Relaxed structures: CaGa4O7

In CaGa4O7, one Ca atom in 4 was replaced by Ti, Nb or Mo. All runs used one cell of 48 atoms, in which the atoms and the lattice relaxed.

Ti substituting for Ca in CaGa4O7 (C2/c), 1 in 4, spin-polarized, relaxed in r2SCAN:
{"group": "C2", "cell": {"a": 14.888, "b": 9.094, "c": 11.195, "beta": 122.49}, "sites": [["Ca", "2b", 0, 0.7879, 0.5], ["Ca", "4c", 0.001, 0.214, 0.7492], ["Ga", "4c", 0.1206, 0.5687, 0.8761], ["Ga", "4c", 0.1214, 0.4365, 0.1245], ["Ga", "4c", 0.1224, 0.4362, 0.6277], ["Ga", "4c", 0.1243, 0.5626, 0.3785], ["Ga", "4c", 0.1539, 0.9126, 0.3671], ["Ga", "4c", 0.1556, 0.0831, 0.1208], ["Ga", "4c", 0.1573, 0.0823, 0.623], ["Ga", "4c", 0.1581, 0.9161, 0.8762], ["O", "2a", 0, 0.5455, 0], ["O", "2b", 0, 0.5339, 0.5], ["O", "4c", 0.0006, 0.467, 0.2504], ["O", "4c", 0.1061, 0.9225, 0.1748], ["O", "4c", 0.107, 0.7559, 0.9226], ["O", "4c", 0.1102, 0.2478, 0.1665], ["O", "4c", 0.1119, 0.0653, 0.4352], ["O", "4c", 0.1128, 0.7502, 0.4194], ["O", "4c", 0.1135, 0.2476, 0.669], ["O", "4c", 0.1143, 0.9295, 0.6895], ["O", "4c", 0.1159, 0.074, 0.9364], ["O", "4c", 0.1928, 0.4388, 0.0284], ["O", "4c", 0.1945, 0.5595, 0.2812], ["O", "4c", 0.1947, 0.5634, 0.7826], ["O", "4c", 0.1978, 0.4403, 0.5368], ["Ti", "2a", 0, 0.7844, 0]]}

Ti substituting for Ca in CaGa4O7 (C2/c), 1 in 4, spin-polarized, relaxed in PBEsol (doubtful):
{"group": "C2", "cell": {"a": 14.846, "b": 9.083, "c": 11.197, "beta": 122.44}, "sites": [["Ca", "2b", 0, 0.7862, 0.5], ["Ca", "4c", 0.0006, 0.2154, 0.7483], ["Ga", "4c", 0.1183, 0.5702, 0.8784], ["Ga", "4c", 0.1207, 0.4379, 0.1271], ["Ga", "4c", 0.122, 0.4357, 0.6311], ["Ga", "4c", 0.1259, 0.5613, 0.383], ["Ga", "4c", 0.1517, 0.9106, 0.3632], ["Ga", "4c", 0.1552, 0.0843, 0.1174], ["Ga", "4c", 0.1556, 0.0812, 0.6198], ["Ga", "4c", 0.1573, 0.9168, 0.8741], ["O", "2a", 0, 0.5557, 0], ["O", "2b", 0, 0.5343, 0.5], ["O", "4c", 0.0022, 0.4659, 0.2499], ["O", "4c", 0.1005, 0.7601, 0.923], ["O", "4c", 0.1027, 0.9141, 0.1656], ["O", "4c", 0.1084, 0.2464, 0.1656], ["O", "4c", 0.1107, 0.0656, 0.4312], ["O", "4c", 0.1111, 0.7502, 0.4192], ["O", "4c", 0.1124, 0.2456, 0.6696], ["O", "4c", 0.114, 0.9261, 0.6873], ["O", "4c", 0.1141, 0.0758, 0.9325], ["O", "4c", 0.1924, 0.4384, 0.0299], ["O", "4c", 0.1944, 0.5655, 0.7858], ["O", "4c", 0.1953, 0.5612, 0.2838], ["O", "4c", 0.1998, 0.4392, 0.5425], ["Ti", "2a", 0, 0.7892, 0]]}

Ti substituting for Ca in CaGa4O7 (C2/c), 1 in 4, spin-polarized, relaxed in r2SCAN+rVV10:
{"group": "C2", "cell": {"a": 14.839, "b": 9.073, "c": 11.163, "beta": 122.62}, "sites": [["Ca", "2b", 0, 0.787, 0.5], ["Ca", "4c", 0.001, 0.2148, 0.7492], ["Ga", "4c", 0.1207, 0.569, 0.8764], ["Ga", "4c", 0.1216, 0.4366, 0.1248], ["Ga", "4c", 0.1226, 0.4361, 0.6282], ["Ga", "4c", 0.1248, 0.5625, 0.3791], ["Ga", "4c", 0.1534, 0.9122, 0.3666], ["Ga", "4c", 0.1553, 0.0834, 0.1206], ["Ga", "4c", 0.1569, 0.0824, 0.6227], ["Ga", "4c", 0.1578, 0.9158, 0.8762], ["O", "2a", 0, 0.5463, 0], ["O", "2b", 0, 0.534, 0.5], ["O", "4c", 0.0007, 0.467, 0.2504], ["O", "4c", 0.1056, 0.9216, 0.1739], ["O", "4c", 0.1067, 0.756, 0.9237], ["O", "4c", 0.1102, 0.2479, 0.1672], ["O", "4c", 0.1117, 0.0657, 0.4346], ["O", "4c", 0.113, 0.75, 0.4205], ["O", "4c", 0.1137, 0.2476, 0.6701], ["O", "4c", 0.1143, 0.9287, 0.6893], ["O", "4c", 0.1158, 0.0745, 0.936], ["O", "4c", 0.1925, 0.4371, 0.0277], ["O", "4c", 0.1944, 0.5613, 0.2808], ["O", "4c", 0.1945, 0.5653, 0.7822], ["O", "4c", 0.1978, 0.4387, 0.5369], ["Ti", "2a", 0, 0.7839, 0]]}

Nb substituting for Ca in CaGa4O7 (C2/c), 1 in 4, spin-polarized, relaxed in r2SCAN:
{"group": "C2", "cell": {"a": 15.007, "b": 9.11, "c": 11.231, "beta": 123.03}, "sites": [["Ca", "2b", 0, 0.785, 0.5], ["Ca", "4c", 0.0013, 0.2171, 0.749], ["Ga", "4c", 0.1211, 0.5681, 0.874], ["Ga", "4c", 0.1231, 0.4349, 0.6263], ["Ga", "4c", 0.1232, 0.4359, 0.1256], ["Ga", "4c", 0.1256, 0.5635, 0.3786], ["Ga", "4c", 0.1529, 0.9128, 0.3668], ["Ga", "4c", 0.1562, 0.0848, 0.119], ["Ga", "4c", 0.1565, 0.0828, 0.6213], ["Ga", "4c", 0.1584, 0.9167, 0.8742], ["Nb", "2a", 0, 0.7819, 0], ["O", "2a", 0, 0.5484, 0], ["O", "2b", 0, 0.5323, 0.5], ["O", "4c", 0.0018, 0.4681, 0.2494], ["O", "4c", 0.1059, 0.919, 0.1706], ["O", "4c", 0.1087, 0.7558, 0.922], ["O", "4c", 0.109, 0.2471, 0.1646], ["O", "4c", 0.1112, 0.7507, 0.4174], ["O", "4c", 0.1117, 0.0667, 0.433], ["O", "4c", 0.113, 0.2472, 0.6685], ["O", "4c", 0.1143, 0.0723, 0.9338], ["O", "4c", 0.1154, 0.9283, 0.6877], ["O", "4c", 0.1924, 0.4387, 0.028], ["O", "4c", 0.1946, 0.5621, 0.2806], ["O", "4c", 0.195, 0.563, 0.7821], ["O", "4c", 0.1993, 0.4407, 0.538]]}

Nb substituting for Ca in CaGa4O7 (C2/c), 1 in 4, spin-polarized, relaxed in PBEsol:
{"group": "C2", "cell": {"a": 14.99, "b": 9.108, "c": 11.226, "beta": 122.97}, "sites": [["Ca", "2b", 0, 0.7847, 0.5], ["Ca", "4c", 0.001, 0.2172, 0.7488], ["Ga", "4c", 0.1202, 0.5684, 0.8752], ["Ga", "4c", 0.1228, 0.4347, 0.6275], ["Ga", "4c", 0.1229, 0.4357, 0.1269], ["Ga", "4c", 0.1259, 0.5636, 0.3801], ["Ga", "4c", 0.152, 0.9126, 0.3654], ["Ga", "4c", 0.1559, 0.0826, 0.6203], ["Ga", "4c", 0.156, 0.0849, 0.1176], ["Ga", "4c", 0.158, 0.9167, 0.8734], ["Nb", "2a", 0, 0.7824, 0], ["O", "2a", 0, 0.5513, 0], ["O", "2b", 0, 0.5336, 0.5], ["O", "4c", 0.0026, 0.4667, 0.2491], ["O", "4c", 0.105, 0.9168, 0.1678], ["O", "4c", 0.1071, 0.757, 0.9233], ["O", "4c", 0.1084, 0.246, 0.165], ["O", "4c", 0.1102, 0.7512, 0.4179], ["O", "4c", 0.1112, 0.0678, 0.4315], ["O", "4c", 0.112, 0.2464, 0.669], ["O", "4c", 0.1139, 0.0738, 0.9319], ["O", "4c", 0.115, 0.9266, 0.6863], ["O", "4c", 0.1921, 0.4373, 0.0285], ["O", "4c", 0.1945, 0.5643, 0.7829], ["O", "4c", 0.1947, 0.5636, 0.2812], ["O", "4c", 0.1996, 0.4398, 0.5394]]}

Nb substituting for Ca in CaGa4O7 (C2/c), 1 in 4, spin-polarized, relaxed in r2SCAN+rVV10:
{"group": "C2", "cell": {"a": 14.961, "b": 9.092, "c": 11.199, "beta": 123.18}, "sites": [["Ca", "2b", 0, 0.7842, 0.5], ["Ca", "4c", 0.0013, 0.218, 0.7491], ["Ga", "4c", 0.1214, 0.5682, 0.8742], ["Ga", "4c", 0.1234, 0.4347, 0.6265], ["Ga", "4c", 0.1235, 0.4356, 0.1258], ["Ga", "4c", 0.126, 0.5638, 0.3789], ["Ga", "4c", 0.1525, 0.9126, 0.3666], ["Ga", "4c", 0.1558, 0.0851, 0.1191], ["Ga", "4c", 0.1562, 0.0831, 0.6213], ["Ga", "4c", 0.1582, 0.9163, 0.8743], ["Nb", "2a", 0, 0.7808, 0], ["O", "2a", 0, 0.5477, 0], ["O", "2b", 0, 0.5323, 0.5], ["O", "4c", 0.0019, 0.4683, 0.2495], ["O", "4c", 0.1059, 0.9189, 0.1705], ["O", "4c", 0.1091, 0.2472, 0.1654], ["O", "4c", 0.1092, 0.7555, 0.9233], ["O", "4c", 0.1113, 0.7507, 0.4183], ["O", "4c", 0.1116, 0.0672, 0.4327], ["O", "4c", 0.1133, 0.2474, 0.6696], ["O", "4c", 0.1141, 0.0724, 0.9335], ["O", "4c", 0.1155, 0.9278, 0.6875], ["O", "4c", 0.1921, 0.4368, 0.0273], ["O", "4c", 0.1943, 0.5641, 0.2798], ["O", "4c", 0.1948, 0.5647, 0.7814], ["O", "4c", 0.1992, 0.4392, 0.5375]]}

Mo substituting for Ca in CaGa4O7 (C2/c), 1 in 4, spin-polarized, relaxed in r2SCAN:
{"group": "C2", "cell": {"a": 14.835, "b": 9.148, "c": 11.199, "beta": 121.9}, "sites": [["Ca", "2b", 0, 0.7912, 0.5], ["Ca", "4c", 0.0004, 0.2095, 0.2505], ["Ga", "4c", 0.1208, 0.5643, 0.8749], ["Ga", "4c", 0.1216, 0.4368, 0.6255], ["Ga", "4c", 0.1226, 0.564, 0.3756], ["Ga", "4c", 0.1243, 0.4346, 0.127], ["Ga", "4c", 0.1564, 0.915, 0.373], ["Ga", "4c", 0.1571, 0.0836, 0.6265], ["Ga", "4c", 0.1571, 0.9159, 0.8787], ["Ga", "4c", 0.1571, 0.084, 0.125], ["Mo", "2a", 0, 0.7665, 0], ["O", "2a", 0, 0.5306, 0], ["O", "2b", 0, 0.5355, 0.5], ["O", "4c", 0.0006, 0.4655, 0.2505], ["O", "4c", 0.1073, 0.9355, 0.1851], ["O", "4c", 0.1087, 0.7512, 0.9232], ["O", "4c", 0.1108, 0.0644, 0.44], ["O", "4c", 0.1133, 0.9313, 0.6929], ["O", "4c", 0.1134, 0.2493, 0.1705], ["O", "4c", 0.1135, 0.25, 0.6704], ["O", "4c", 0.1139, 0.7502, 0.4206], ["O", "4c", 0.1168, 0.0732, 0.9406], ["O", "4c", 0.1935, 0.5628, 0.7799], ["O", "4c", 0.194, 0.438, 0.0279], ["O", "4c", 0.1954, 0.4408, 0.5318], ["O", "4c", 0.1958, 0.5573, 0.2813]]}

Mo substituting for Ca in CaGa4O7 (C2/c), 1 in 4, spin-polarized, relaxed in PBEsol:
{"group": "C2", "cell": {"a": 14.844, "b": 9.154, "c": 11.184, "beta": 122.25}, "sites": [["Ca", "2b", 0, 0.788, 0.5], ["Ca", "4c", 0.0003, 0.2131, 0.7494], ["Ga", "4c", 0.1204, 0.5657, 0.876], ["Ga", "4c", 0.1219, 0.4357, 0.6274], ["Ga", "4c", 0.1239, 0.5642, 0.3785], ["Ga", "4c", 0.1241, 0.4345, 0.1282], ["Ga", "4c", 0.1532, 0.9142, 0.3668], ["Ga", "4c", 0.1554, 0.084, 0.121], ["Ga", "4c", 0.1557, 0.0826, 0.6228], ["Ga", "4c", 0.1564, 0.9159, 0.8762], ["Mo", "2a", 0, 0.7692, 0], ["O", "2a", 0, 0.5381, 0], ["O", "2b", 0, 0.5357, 0.5], ["O", "4c", 0.0014, 0.465, 0.2504], ["O", "4c", 0.1032, 0.9288, 0.1745], ["O", "4c", 0.1058, 0.7534, 0.9236], ["O", "4c", 0.1097, 0.0658, 0.4348], ["O", "4c", 0.1108, 0.2478, 0.1685], ["O", "4c", 0.1117, 0.7513, 0.4188], ["O", "4c", 0.1125, 0.248, 0.6698], ["O", "4c", 0.1136, 0.928, 0.6896], ["O", "4c", 0.1162, 0.0753, 0.9362], ["O", "4c", 0.1935, 0.4363, 0.0283], ["O", "4c", 0.1941, 0.5642, 0.7818], ["O", "4c", 0.1958, 0.5595, 0.2822], ["O", "4c", 0.1976, 0.4405, 0.5361]]}

Mo substituting for Ca in CaGa4O7 (C2/c), 1 in 4, spin-polarized, relaxed in r2SCAN+rVV10:
{"group": "C2", "cell": {"a": 14.793, "b": 9.128, "c": 11.169, "beta": 122.08}, "sites": [["Ca", "2b", 0, 0.7901, 0.5], ["Ca", "4c", 0.0003, 0.2106, 0.2503], ["Ga", "4c", 0.121, 0.5645, 0.8751], ["Ga", "4c", 0.1218, 0.4367, 0.6259], ["Ga", "4c", 0.1231, 0.564, 0.3762], ["Ga", "4c", 0.1247, 0.4346, 0.1273], ["Ga", "4c", 0.1556, 0.9147, 0.3722], ["Ga", "4c", 0.1566, 0.0837, 0.626], ["Ga", "4c", 0.1567, 0.0844, 0.1245], ["Ga", "4c", 0.1569, 0.9156, 0.8785], ["Mo", "2a", 0, 0.7663, 0], ["O", "2a", 0, 0.531, 0], ["O", "2b", 0, 0.5356, 0.5], ["O", "4c", 0.0006, 0.4654, 0.2506], ["O", "4c", 0.1062, 0.935, 0.1835], ["O", "4c", 0.109, 0.7511, 0.9242], ["O", "4c", 0.1104, 0.0649, 0.4392], ["O", "4c", 0.1133, 0.9305, 0.6924], ["O", "4c", 0.1135, 0.2494, 0.1713], ["O", "4c", 0.1138, 0.2499, 0.6714], ["O", "4c", 0.114, 0.7501, 0.4213], ["O", "4c", 0.117, 0.0739, 0.9401], ["O", "4c", 0.1935, 0.5644, 0.7795], ["O", "4c", 0.1938, 0.4363, 0.0273], ["O", "4c", 0.1956, 0.4393, 0.532], ["O", "4c", 0.1958, 0.5587, 0.2811]]}
